Computed properties of Ga5AlN5As (P3)

The starting structure is that of GaN (P6_3mc), with 1/6 of the Ga replaced by Al and 1/6 of the N replaced by As in one ordered arrangement.

How was it computed?
VASP relaxed the cell in r2SCAN, with PBE PAW potentials (N, Al, Ga_d, As), a 520 eV cutoff, Gaussian smearing of 0.02 eV. A copy was also relaxed with PBEsol (VASP) and the machine-learned potential PET-OMat-S.

Computing times, on virtual CPUs of a shared AMD EPYC server
Method | k-points | One run
r2SCAN (VASP) | 5×5×5 | not given
PBEsol (VASP) | 5×5×5 | not given
revTPSS (VASP) | 5×5×5 | not given
TASK (VASP) | 5×5×5 | not given
DD-RSH-CAM+SOC (our DFT code) | 3×3×3 | 5.5 min on 2 CPUs
HSE06 (our DFT code) | 3×3×3 | 66 s on 1 CPU
PET-OMat-S | n/a | under 1 s on 1 CPU
One run is the wall time to compute the 12-atom cell from scratch, at fixed geometry with those k-points, plus any analysis of its bands, orbitals and charges, which differs between methods. One run of DD-RSH-CAM+SOC (our DFT code) leaves out the run for its permittivity. Semilocal runs correct the energies, forces and stresses of HSE06 (our DFT code) for a coarse k-mesh, and a single run's time leaves them out.

Optical values are for the mean permittivity over polarisations, from direct transitions, broadened by 0.1 eV or more, and lack excitons, local fields and phonons. They have a k-mesh of their own (8×8×8), which can leave them a few per cent off. The onset of absorption is not the band gap. In tests on known crystals, it was typically 23% too low in PBEsol and 8% too low in r2SCAN. In tests on transparent crystals, the index at 589 nm was typically 11% too high in PBEsol and 6% too high in r2SCAN. In tests on known crystals, the index and extinction at 193 nm were typically 0.1 off, and at times 0.6. A method whose gap is too narrow can find absorption in a crystal that is really transparent at that wavelength.

Where are the atoms?
The crystal is trigonal (P3). Its primitive cell in extended XYZ format, in Å:
12
Lattice="5.7321 0 0 -2.8661 4.9642 0 0 0 5.3691" pbc="T T T"
N -1.81 3.218 4.723
N 0.984 1.788 4.723
N 0 3.309 1.963
N 0.825 4.923 4.723
N 2.866 1.655 2.033
Al 0 3.309 0.043
Ga -1.751 3.057 2.758
Ga 0 0 5.015
Ga 1.094 1.919 2.758
Ga 0.657 4.952 2.758
Ga 2.866 1.655 0.048
As 0 0 2.012

What is known of its stability?
At 0 K, PBEsol finds no imaginary vibration at the zone centre.

What does the calculation predict?
Formation energy (eV/atom): r2SCAN gives −0.637, PBEsol gives −0.566, PET-OMat-S gives −0.480
Onset of strong absorption (10 per μm), in eV: r2SCAN gives 3.63, PBEsol gives 3.18
Reflectance at 589 nm (%): r2SCAN gives 21.2, PBEsol gives 24.3
Refractive index at 589 nm: r2SCAN gives 2.70, PBEsol gives 2.94
Extinction coefficient at 193 nm: r2SCAN gives 1.71, PBEsol gives 1.81

TASK in the program VASP disagrees on the extinction coefficient at 193 nm, giving 1.18.